Relaxed structures: Cd6SSe2Te3

In Cd6SSe2Te3, one Cd atom in 18 (site 5 of 6) was replaced by Mg, Ga or Hg. All runs used one cell of 36 atoms, in which the atoms and the lattice relaxed.

Cd6SSe2Te3 (Cm), relaxed in r2SCAN:
{"group": "Cm", "cell": {"a": 16.492, "b": 4.461, "c": 10.6, "beta": 105.6}, "sites": [["Cd", "2a", 0.0423, 0.5, 0.1238], ["Cd", "2a", 0.112, 0.5, 0.7098], ["Cd", "2a", 0.2258, 0, 0.4555], ["Cd", "2a", 0.2863, 0, 0.0708], ["Cd", "2a", 0.3875, 0.5, 0.7588], ["Cd", "2a", 0.4452, 0.5, 0.3826], ["S", "2a", 0.4285, 0, 0.2482], ["Se", "2a", 0.0961, 0, 0.563], ["Se", "2a", 0.3199, 0.5, 0.5035], ["Te", "2a", 0.1494, 0, 0.1858], ["Te", "2a", 0.2675, 0.5, 0.9038], ["Te", "2a", 0.4878, 0, 0.846]]}

Cd6SSe2Te3 (Cm), relaxed in PBEsol:
{"group": "Cm", "cell": {"a": 16.339, "b": 4.416, "c": 10.496, "beta": 105.6}, "sites": [["Cd", "2a", 0.0424, 0.5, 0.1241], ["Cd", "2a", 0.112, 0.5, 0.7106], ["Cd", "2a", 0.2254, 0, 0.4551], ["Cd", "2a", 0.2867, 0, 0.0707], ["Cd", "2a", 0.3874, 0.5, 0.7583], ["Cd", "2a", 0.4453, 0.5, 0.3826], ["S", "2a", 0.4286, 0, 0.2484], ["Se", "2a", 0.096, 0, 0.5634], ["Se", "2a", 0.3197, 0.5, 0.503], ["Te", "2a", 0.1495, 0, 0.1851], ["Te", "2a", 0.2677, 0.5, 0.9037], ["Te", "2a", 0.4877, 0, 0.8466]]}

Mg substituting for Cd (site 5 of 6) in Cd6SSe2Te3 (Cm), 1 in 18, relaxed in r2SCAN:
36
Lattice="-2.8247 0 10.1982 -8.2357 -6.6776 0.0171 8.2357 -6.6776 -0.0171" pbc="T T T"
Cd 4.52 -8.896 0.721
Cd -3.707 -6.678 0.727
Cd 4.52 -4.459 0.721
Cd 0.333 -11.14 1.276
Cd 0.347 -6.678 1.263
Cd 0.333 -2.215 1.276
Te 1.93 -8.909 1.89
Te -6.289 -6.678 1.906
Te 1.93 -4.446 1.89
S -1.878 -6.678 2.542
S -1.888 -11.185 2.571
S -1.888 -2.17 2.571
Cd -1.983 -8.917 3.907
Mg 6.25 -6.678 3.863
Cd -1.983 -4.438 3.907
Cd 2.448 -8.886 4.638
Cd 2.448 -4.469 4.638
Cd -5.825 -6.678 4.663
Se -4.393 -8.902 5.14
Se 3.909 -6.678 5.091
Se -4.393 -4.453 5.14
Se 0.001 -8.905 5.735
Se -8.294 -6.678 5.71
Se 0.001 -4.45 5.735
Cd -0.163 -11.143 7.224
Cd -0.166 -6.678 7.234
Cd -0.163 -2.212 7.224
Cd -3.997 -8.909 7.742
Cd 4.247 -6.678 7.706
Cd -3.997 -4.447 7.742
Te -2.588 -11.132 8.637
Te -2.595 -6.678 8.629
Te -2.588 -2.224 8.637
Te -6.386 -8.909 9.225
Te 1.859 -6.678 9.198
Te -6.386 -4.446 9.225

Mg substituting for Cd (site 5 of 6) in Cd6SSe2Te3 (Cm), 1 in 18, relaxed in PBEsol:
36
Lattice="-2.7969 0 10.1003 -8.1601 -6.616 0.0154 8.1601 -6.616 -0.0154" pbc="T T T"
Cd 4.484 -8.817 0.712
Cd -3.673 -6.616 0.719
Cd 4.484 -4.415 0.712
Cd 0.332 -11.033 1.264
Cd 0.344 -6.616 1.254
Cd 0.332 -2.199 1.264
Te 1.918 -8.826 1.865
Te -6.233 -6.616 1.883
Te 1.918 -4.406 1.865
S -1.869 -11.062 2.54
S -1.861 -6.616 2.517
S -1.869 -2.17 2.54
Mg 6.201 -6.616 3.82
Cd -1.963 -8.828 3.871
Cd -1.963 -4.404 3.871
Cd 2.419 -8.806 4.591
Cd -5.77 -6.616 4.616
Cd 2.419 -4.426 4.591
Se 3.862 -6.616 5.04
Se -4.353 -8.821 5.085
Se -4.353 -4.411 5.085
Se -0.001 -8.821 5.687
Se -8.207 -6.616 5.669
Se -0.001 -4.411 5.687
Cd -0.162 -11.037 7.164
Cd -0.163 -6.616 7.176
Cd -0.162 -2.195 7.164
Cd 4.21 -6.616 7.629
Cd -3.959 -8.825 7.664
Cd -3.959 -4.407 7.664
Te -2.567 -11.029 8.558
Te -2.573 -6.616 8.552
Te -2.567 -2.203 8.558
Te -6.324 -8.825 9.135
Te 1.849 -6.616 9.113
Te -6.324 -4.407 9.135

Ga substituting for Cd (site 5 of 6) in Cd6SSe2Te3 (Cm), 1 in 18, relaxed in r2SCAN:
36
Lattice="-2.827 0 10.1944 -8.2372 -6.6984 0.0185 8.2372 -6.6984 -0.0185" pbc="T T T"
Cd 4.519 -8.918 0.718
Cd -3.712 -6.698 0.727
Cd 4.519 -4.479 0.718
Cd 0.339 -11.179 1.283
Cd 0.347 -6.698 1.259
Cd 0.339 -2.217 1.283
Te 1.929 -8.935 1.89
Te -6.29 -6.698 1.911
Te 1.929 -4.462 1.89
S -1.878 -6.698 2.533
S -1.891 -11.246 2.595
S -1.891 -2.151 2.595
Cd -1.987 -8.93 3.896
Ga 6.25 -6.698 3.862
Cd -1.987 -4.466 3.896
Cd 2.455 -8.929 4.638
Cd 2.455 -4.467 4.638
Cd -5.827 -6.698 4.669
Se -4.396 -8.925 5.144
Se 3.945 -6.698 5.066
Se -4.396 -4.471 5.144
Se 0.004 -8.926 5.724
Se -8.333 -6.698 5.69
Se 0.004 -4.47 5.724
Cd -0.168 -11.156 7.215
Cd -0.162 -6.698 7.223
Cd -0.168 -2.241 7.215
Cd -4.005 -8.932 7.749
Cd 4.26 -6.698 7.704
Cd -4.005 -4.465 7.749
Te -2.594 -11.162 8.634
Te -2.592 -6.698 8.62
Te -2.594 -2.234 8.634
Te -6.396 -8.936 9.227
Te 1.865 -6.698 9.188
Te -6.396 -4.461 9.227

Ga substituting for Cd (site 5 of 6) in Cd6SSe2Te3 (Cm), 1 in 18, relaxed in PBEsol:
36
Lattice="-2.799 0 10.0969 -8.1591 -6.6322 0.0174 8.1591 -6.6322 -0.0174" pbc="T T T"
Cd 4.481 -8.829 0.71
Cd -3.673 -6.632 0.719
Cd 4.481 -4.436 0.71
Cd 0.343 -6.632 1.249
Cd 0.337 -11.069 1.272
Cd 0.337 -2.196 1.272
Te 1.914 -8.846 1.867
Te -6.227 -6.632 1.889
Te 1.914 -4.418 1.867
S -1.86 -6.632 2.508
S -1.872 -11.128 2.567
S -1.872 -2.136 2.567
Ga 6.196 -6.632 3.826
Cd -1.967 -8.84 3.858
Cd -1.967 -4.424 3.858
Cd 2.427 -8.843 4.591
Cd -5.775 -6.632 4.623
Cd 2.427 -4.421 4.591
Se 3.9 -6.632 5.015
Se -4.355 -8.837 5.09
Se -4.355 -4.428 5.09
Se -8.251 -6.632 5.646
Se 0.003 -8.837 5.672
Se 0.003 -4.427 5.672
Cd -0.168 -11.043 7.155
Cd -0.161 -6.632 7.161
Cd -0.168 -2.222 7.155
Cd 4.222 -6.632 7.626
Cd -3.967 -8.843 7.671
Cd -3.967 -4.421 7.671
Te -2.569 -6.632 8.543
Te -2.572 -11.052 8.557
Te -2.572 -2.213 8.557
Te -6.333 -8.848 9.139
Te 1.851 -6.632 9.098
Te -6.333 -4.416 9.139

Hg substituting for Cd (site 5 of 6) in Cd6SSe2Te3 (Cm), 1 in 18, relaxed in r2SCAN:
36
Lattice="-2.832 0 10.2152 -8.2528 -6.6983 0.0182 8.2528 -6.6983 -0.0182" pbc="T T T"
Cd 4.526 -8.93 0.715
Cd -3.729 -6.698 0.73
Cd 4.526 -4.467 0.715
Cd 0.349 -11.164 1.26
Cd 0.348 -6.698 1.262
Cd 0.349 -2.232 1.26
Te 1.939 -8.931 1.887
Te -6.315 -6.698 1.905
Te 1.939 -4.466 1.887
S -1.88 -11.149 2.53
S -1.883 -6.698 2.536
S -1.88 -2.248 2.53
Cd -1.987 -8.929 3.907
Hg 6.27 -6.698 3.933
Cd -1.987 -4.467 3.907
Cd 2.431 -8.942 4.639
Cd 2.431 -4.454 4.639
Cd -5.803 -6.698 4.652
Se -4.395 -8.931 5.149
Se 3.827 -6.698 5.138
Se -4.395 -4.466 5.149
Se -0.01 -8.929 5.747
Se -0.01 -4.467 5.747
Se -8.236 -6.698 5.787
Cd -0.161 -6.698 7.247
Cd -0.164 -11.152 7.252
Cd -0.164 -2.244 7.252
Cd 4.241 -6.698 7.74
Cd -4.007 -8.93 7.755
Cd -4.007 -4.467 7.755
Te -2.601 -11.165 8.638
Te -2.598 -6.698 8.64
Te -2.601 -2.232 8.638
Te -6.396 -8.932 9.242
Te 1.853 -6.698 9.226
Te -6.396 -4.465 9.242

Hg substituting for Cd (site 5 of 6) in Cd6SSe2Te3 (Cm), 1 in 18, relaxed in PBEsol:
36
Lattice="-2.8045 0 10.1172 -8.1752 -6.6299 0.0174 8.1752 -6.6299 -0.0174" pbc="T T T"
Cd 4.49 -8.84 0.707
Cd -3.688 -6.63 0.723
Cd 4.49 -4.42 0.707
Cd 0.347 -11.049 1.251
Cd 0.345 -6.63 1.253
Cd 0.347 -2.211 1.251
Te 1.926 -8.839 1.864
Te -6.252 -6.63 1.881
Te 1.926 -4.42 1.864
S -1.861 -11.038 2.508
S -1.864 -6.63 2.513
S -1.861 -2.222 2.508
Cd -1.968 -8.838 3.869
Hg 6.212 -6.63 3.886
Cd -1.968 -4.421 3.869
Cd 2.403 -8.849 4.593
Cd -5.755 -6.63 4.606
Cd 2.403 -4.411 4.593
Se -4.356 -8.84 5.094
Se 3.794 -6.63 5.084
Se -4.356 -4.42 5.094
Se -0.012 -8.839 5.696
Se -8.163 -6.63 5.733
Se -0.012 -4.421 5.696
Cd -0.164 -11.041 7.191
Cd -0.162 -6.63 7.184
Cd -0.164 -2.219 7.191
Cd -3.967 -8.839 7.676
Cd 4.201 -6.63 7.662
Cd -3.967 -4.421 7.676
Te -2.579 -11.051 8.562
Te -2.576 -6.63 8.564
Te -2.579 -2.209 8.562
Te 1.838 -6.63 9.137
Te -6.331 -8.84 9.152
Te -6.331 -4.42 9.152
